Relaxed structures: WReO6

In WReO6, one Re atom in 4 was replaced by V or Nb. All runs used one cell of 32 atoms, in which the atoms and the lattice relaxed.

V substituting for Re in WReO6 (P4/mmm), 1 in 4, relaxed in PBEsol (VASP):
{"group": "I4/mmm", "cell": {"a": 7.553, "c": 15.111}, "sites": [["O", "4e", 0, 0, 0.1223], ["O", "4e", 0, 0, 0.3773], ["O", "8g", 0, 0.5, 0.1241], ["O", "8i", 0, 0.2515, 0], ["O", "8j", 0, 0.25, 0.5], ["O", "16n", 0, 0.2499, 0.2502], ["Re", "2b", 0, 0, 0.5], ["Re", "4c", 0, 0.5, 0], ["V", "2a", 0, 0, 0], ["W", "4d", 0, 0.5, 0.25], ["W", "4e", 0, 0, 0.2446]]}

Nb substituting for Re in WReO6 (P4/mmm), 1 in 4, relaxed in PBEsol (VASP):
{"group": "I4/mmm", "cell": {"a": 7.606, "c": 15.22}, "sites": [["Nb", "2a", 0, 0, 0], ["O", "4e", 0, 0, 0.1279], ["O", "4e", 0, 0, 0.3777], ["O", "8g", 0, 0.5, 0.1237], ["O", "8i", 0, 0.2569, 0], ["O", "8j", 0, 0.2493, 0.5], ["O", "16n", 0, 0.2505, 0.252], ["Re", "2b", 0, 0, 0.5], ["Re", "4c", 0, 0.5, 0], ["W", "4d", 0, 0.5, 0.25], ["W", "4e", 0, 0, 0.2497]]}
